Relaxed structures: NaLiI6O16

Hydrostatic pressure was applied to NaLiI6O16. The atoms and the lattice relaxed at each pressure.

NaLiI6O16 (P-4), at 2.5 GPa, relaxed in PBE:
{"group": "P-4", "cell": {"a": 7.834, "c": 5.807}, "sites": [["I", "2g", 0, 0.5, 0.5895], ["I", "4h", 0.2501, 0.7272, 0.1138], ["Li", "1d", 0.5, 0.5, 0.5], ["Na", "1b", 0, 0, 0.5], ["O", "4h", 0.0462, 0.6776, 0.7929], ["O", "4h", 0.0594, 0.7581, 0.2912], ["O", "4h", 0.2517, 0.417, 0.6326], ["O", "4h", 0.2701, 0.4969, 0.1512]]}

NaLiI6O16 (P-4), at 5 GPa, relaxed in PBE:
{"group": "P-4", "cell": {"a": 7.667, "c": 5.649}, "sites": [["I", "2g", 0, 0.5, 0.5659], ["I", "4h", 0.2487, 0.7369, 0.1027], ["Li", "1d", 0.5, 0.5, 0.5], ["Na", "1b", 0, 0, 0.5], ["O", "4h", 0.0459, 0.7638, 0.2715], ["O", "4h", 0.0527, 0.6808, 0.7766], ["O", "4h", 0.2512, 0.4078, 0.6213], ["O", "4h", 0.2669, 0.5008, 0.1453]]}

NaLiI6O16 (P-4), at 10 GPa, relaxed in PBE:
{"group": "P-4", "cell": {"a": 7.471, "c": 5.469}, "sites": [["I", "2g", 0, 0.5, 0.5405], ["I", "4h", 0.2498, 0.7471, 0.0926], ["Li", "1d", 0.5, 0.5, 0.5], ["Na", "1b", 0, 0, 0.5], ["O", "4h", 0.0352, 0.7683, 0.2576], ["O", "4h", 0.0572, 0.684, 0.763], ["O", "4h", 0.2521, 0.4015, 0.6107], ["O", "4h", 0.2656, 0.5034, 0.1411]]}
